Relaxed structures: CsGeTaS5

Films of CsGeTaS5 were cut with (010) or (100) faces. Each has the bulk's composition, and bare surfaces. The in-plane lattice was held at the bulk's, and all atoms relaxed.

CsGeTaS5 (P-1), relaxed in HSE06:
{"group": "P-1", "cell": {"a": 7.071, "b": 7.94, "c": 9.484, "alpha": 65.82, "beta": 88.16, "gamma": 73.28}, "sites": [["Cs", "2i", 0.0937, 0.6529, 0.6946], ["Ge", "2i", 0.4851, 0.0658, 0.6304], ["S", "2i", 0.073, 0.7645, 0.0312], ["S", "2i", 0.2012, 0.1586, 0.7173], ["S", "2i", 0.264, 0.8753, 0.2896], ["S", "2i", 0.4288, 0.2193, 0.0055], ["S", "2i", 0.4432, 0.2298, 0.3685], ["Ta", "2i", 0.2608, 0.9678, 0.0052]]}

The (010) surface of CsGeTaS5 (P-1), 13.2 Å film, relaxed in HSE06:
32
Lattice="7.0712 0.0759 0 -2.0728 9.3124 0 0 0 24.6133" pbc="T T F"
S 1.272 4.12 4.576
Cs 4.819 3.973 4.803
Ge 1.277 3.783 6.656
S 1.278 1.56 7.321
S 4.915 1.293 7.398
S 3.086 4.348 7.823
S -0.485 4.344 7.875
Ta 3.336 2.081 8.758
Ta -0.311 2.261 9.152
S 1.089 9.147 9.74
S 4.517 9.276 9.779
S 4.8 3.033 10.369
S 1.343 2.761 10.584
Cs 2.778 6.085 10.921
Ge -0.725 8.87 10.937
S -0.739 6.705 11.605
S 1.382 0.418 13.009
Cs 4.936 1.114 13.692
Ge -0.705 7.566 13.676
S -0.7 4.362 14.03
S 2.915 4.166 14.244
S 1.125 7.235 14.834
S 4.553 7.364 14.873
Ta 0.954 4.862 15.461
Ta 4.378 5.118 15.855
S 1.128 2.779 16.739
S 4.629 2.851 16.79
S 2.799 5.906 17.216
S -0.635 5.562 17.292
Ge -0.634 3.34 17.958
Cs 2.896 3.226 19.81
S -0.629 3.003 20.038

The (010) surface of CsGeTaS5 (P-1), 13.2 Å film, relaxed in PBEsol:
32
Lattice="6.941 -0.0001 0 -2.1314 9.1421 0 0 0 24.6133" pbc="T T F"
S 1.344 4.513 4.829
Cs 4.827 4.082 5.153
Ge 1.348 4.09 6.896
S 1.324 1.813 7.434
S 4.885 1.459 7.572
S 3.16 4.551 8.112
S -0.402 4.585 8.175
Ta 3.301 2.253 8.986
Ta -0.261 2.401 9.267
S 6.471 0.018 9.808
S 1.061 9.079 9.796
S 4.801 3.157 10.572
S 1.414 2.752 10.772
Ge -0.772 8.758 10.969
Cs 2.629 6.038 11.195
S -0.819 6.554 11.539
S 1.377 0.415 13.074
Cs 4.87 0.932 13.419
Ge -0.802 7.354 13.644
S -0.856 4.217 13.841
S 2.697 3.812 14.041
S 1.028 6.951 14.806
S 4.306 7.032 14.818
Ta 0.819 4.568 15.346
Ta 4.197 4.716 15.627
S 0.959 2.384 16.438
S 4.339 2.418 16.501
S 2.614 5.51 17.041
S -0.766 5.156 17.179
Ge 6.151 2.879 17.718
Cs 2.671 2.887 19.46
S 6.154 2.456 19.785

The (010) surface of CsGeTaS5 (P-1), 13.2 Å film, relaxed in r2SCAN:
32
Lattice="7.085 0.0772 0 -2.0738 9.1923 0 0 0 24.6133" pbc="T T F"
S 1.274 4.39 4.745
Cs 4.828 4.22 4.983
Ge 1.278 4.004 6.813
S 1.277 1.755 7.419
S 4.92 1.496 7.473
S 3.09 4.534 7.997
S -0.48 4.538 8.056
Ta 3.333 2.237 8.864
Ta -0.32 2.411 9.269
S 6.598 0.084 9.837
S 1.102 9.151 9.798
S 4.805 3.146 10.502
S 1.336 2.866 10.72
Ge -0.723 8.81 10.966
Cs 2.795 6.138 11.156
S -0.736 6.618 11.543
S 1.383 0.413 13.07
Cs 4.937 0.971 13.457
Ge -0.704 7.414 13.648
S -0.689 4.166 13.894
S 2.926 3.963 14.111
S 1.134 7.025 14.776
S 4.555 7.151 14.815
Ta 0.966 4.621 15.345
Ta 4.399 4.872 15.75
S 1.127 2.494 16.557
S 4.642 2.575 16.616
S 2.812 5.613 17.14
S -0.63 5.277 17.195
Ge -0.631 3.028 17.8
Cs 2.904 2.889 19.631
S 6.458 2.719 19.868

The (100) surface of CsGeTaS5 (P-1), 13.2 Å film, relaxed in HSE06:
32
Lattice="9.5422 -0.3876 0 -3.0723 7.3215 0 0 0 25.1974" pbc="T T F"
S -0.56 1.37 6.512
Cs 1.263 4.389 6.653
S 2.699 0.422 7.136
S 4.909 5.406 7.602
Ta -2.698 7.26 7.889
S 5.676 1.86 8.663
S -1.582 5.071 8.747
Ge 3.555 1.195 9.022
Ge 4.922 3.902 9.222
S 2.773 3.246 9.543
S 0.334 0.797 9.97
S 3.553 -0.144 10.768
Ta -1.653 5.873 10.89
S 5.548 4.667 11.19
Cs 6.974 0.743 11.995
S -0.557 4.236 12.097
S -2.256 6.985 13.101
Cs 2.827 2.769 13.202
S 1.181 6.166 14.007
Ta -1.161 5.348 14.307
S 6.248 3.655 14.43
S -0.075 3.103 15.228
S 7.028 0.266 15.654
Ge 1.807 6.931 15.975
Ge 6.246 2.317 16.175
S -1.232 6.15 16.45
S 4.124 1.652 16.534
Ta -0.116 3.961 17.309
S 1.819 5.427 17.595
S 7.102 3.09 18.062
Cs 5.465 6.444 18.544
S 0.818 2.53 18.685

The (100) surface of CsGeTaS5 (P-1), 13.2 Å film, relaxed in PBEsol:
32
Lattice="9.3873 0.0007 0 -2.7449 6.7612 0 0 0 25.1974" pbc="T T F"
S 8.707 1.466 6.572
Cs 1.434 4.126 6.681
S 2.583 0.55 7.157
S 4.908 5.476 7.727
Ta 0.296 0.042 7.954
S 5.658 1.854 8.637
S -1.441 4.62 8.763
Ge 3.526 1.235 9.058
Ge 4.947 3.896 9.28
S 2.78 3.278 9.673
S 0.326 0.95 10.02
S 0.78 6.583 10.75
Ta -1.437 5.461 10.917
S 5.646 4.593 11.269
Cs 6.843 1.031 11.984
S -0.318 3.826 12.135
S -2.022 6.609 13.062
Cs 2.95 2.643 13.213
S 1.402 5.842 13.928
Ta -0.903 4.974 14.28
S 6.268 3.852 14.447
S 0.079 2.723 15.177
S 7.012 0.396 15.524
Ge 2.101 6.539 15.917
Ge 6.267 2.439 16.14
S -0.899 5.815 16.435
S 4.134 1.82 16.56
Ta 0.109 3.632 17.244
S 2.14 4.96 17.47
S 7.209 3.125 18.041
Cs 5.613 6.309 18.517
S 1.086 2.208 18.625

The (100) surface of CsGeTaS5 (P-1), 13.2 Å film, relaxed in r2SCAN:
32
Lattice="9.4231 -0.08 0 -2.8135 6.9383 0 0 0 25.1974" pbc="T T F"
S 8.814 1.308 6.433
Cs 1.462 4.198 6.516
S 2.641 0.515 7.11
S 4.945 5.422 7.613
Ta -2.496 6.921 7.858
S 5.675 1.86 8.614
S -1.388 4.747 8.726
Ge 3.549 1.228 9.001
Ge 4.94 3.904 9.217
S 2.785 3.28 9.57
S 0.274 0.876 9.926
S 0.715 6.802 10.725
Ta -1.459 5.567 10.873
S 5.627 4.626 11.187
Cs 6.857 0.96 12.013
S -0.385 3.951 12.137
S -2.053 6.741 13.06
Cs 2.941 2.713 13.184
S 1.358 5.986 14.011
Ta -0.979 5.125 14.325
S 6.27 3.81 14.472
S 0.101 2.877 15.272
S 7.013 0.393 15.628
Ge 2.045 6.708 15.98
Ge 6.249 2.446 16.196
S -1.05 5.945 16.472
S 4.123 1.813 16.583
Ta 0.058 3.771 17.339
S 2.04 5.189 17.585
S 7.157 3.159 18.087
Cs 5.523 6.414 18.681
S 0.985 2.365 18.764
